Relaxed structures: VNiSi

Superlattices of VNiSi and VCoSi were built with (0001) interfaces. Each has n planes of Ni and then n of Co, and n was varied. Each stands free: its atoms and lattice relaxed, so the two kinds of layer share one in-plane lattice. The two pure crystals are given unstrained, in the same structure.

V2CoNiSi2 (P-6m2), 1 + 1 superlattice, relaxed in PBEsol (VASP):
{"group": "P-6m2", "cell": {"a": 3.977, "c": 5.08}, "sites": [["Co", "1e", "2/3", "1/3", 0], ["Ni", "1d", "1/3", "2/3", 0.5], ["Si", "1c", "1/3", "2/3", 0], ["Si", "1f", "2/3", "1/3", 0.5], ["V", "2g", 0, 0, 0.2485]]}

V2CoNiSi2 (P-3m1), 2 + 2 superlattice, relaxed in PBEsol (VASP):
{"group": "P-3m1", "cell": {"a": 3.971, "c": 10.208}, "sites": [["Co", "2d", "1/3", "2/3", 0.1337], ["Ni", "2d", "1/3", "2/3", 0.6142], ["Si", "2d", "1/3", "2/3", 0.3683], ["Si", "2d", "1/3", "2/3", 0.8879], ["V", "1a", 0, 0, 0], ["V", "1b", 0, 0, 0.5], ["V", "2c", 0, 0, 0.2428]]}

VCoSi (P63/mmc), relaxed in PBEsol (VASP):
{"group": "P6_3/mmc", "cell": {"a": 4.004, "c": 4.951}, "sites": [["Co", "2c", "1/3", "2/3", 0.25], ["Si", "2d", "1/3", "2/3", 0.75], ["V", "2a", 0, 0, 0]]}
